Relaxed structures: AuGa

The outermost plane of Ga on both faces of a (001) film of AuGa was replaced by Al, Zn or Sn. The film has 12 atoms in its cell. They relaxed, at the in-plane lattice that an earlier step gave it.

A (001) film of AuGa, about 10 Å thick, relaxed in PBE (VASP):
12
Lattice="6.1793 0 0 0 3.7162 0 0 0 21.6899" pbc="T T F"
Ga 4.714 2.787 6.521
Au 0.162 0.929 7.421
Au 3.086 0.929 7.421
Ga 1.624 2.787 8.622
Ga 4.714 0.929 9.619
Au 0.08 2.787 10.845
Au 3.169 2.787 10.845
Ga 1.624 0.929 12.071
Ga 4.713 2.787 13.068
Au 3.252 0.929 14.269
Au 6.176 0.929 14.269
Ga 1.624 2.787 15.169

A (001) film of AuGa, about 10 Å thick, with Al for the outermost Ga, relaxed in PBE (VASP):
12
Lattice="6.1793 0 0 0 3.7162 0 0 0 21.7021" pbc="T T F"
Al 4.718 2.787 6.791
Au 0.186 0.929 7.339
Au 3.08 0.929 7.383
Ga 1.614 2.787 8.619
Ga 4.71 0.929 9.635
Au 0.071 2.787 10.843
Au 3.161 2.787 10.859
Ga 1.621 0.929 12.068
Ga 4.703 2.787 13.083
Au 6.17 0.929 14.319
Au 3.275 0.929 14.364
Al 1.628 2.787 14.912

A (001) film of AuGa, about 10 Å thick, with Zn for the outermost Ga, relaxed in PBE (VASP):
12
Lattice="6.1793 0 0 0 3.7162 0 0 0 21.7021" pbc="T T F"
Zn 4.712 2.787 6.804
Au 0.177 0.929 7.489
Au 3.071 0.929 7.495
Ga 1.622 2.787 8.649
Ga 4.717 0.929 9.658
Au 3.17 2.787 10.849
Au 0.081 2.787 10.853
Ga 1.627 0.929 12.044
Ga 4.711 2.787 13.053
Au 3.267 0.929 14.213
Au 6.161 0.929 14.207
Zn 1.622 2.787 14.898

A (001) film of AuGa, about 10 Å thick, with Sn for the outermost Ga, relaxed in PBE (VASP):
12
Lattice="6.1793 0 0 0 3.7162 0 0 0 21.7021" pbc="T T F"
Sn 4.477 2.787 6.19
Au 0.132 0.929 7.349
Au 3.131 0.929 7.91
Ga 1.392 2.787 8.663
Ga 5.056 0.929 9.724
Au 3.282 2.787 10.591
Au 0.192 2.787 11.111
Ga 1.966 0.929 11.978
Ga 4.482 2.787 13.039
Au 0.041 0.929 13.792
Au 3.221 0.929 14.354
Sn 1.387 2.787 15.512
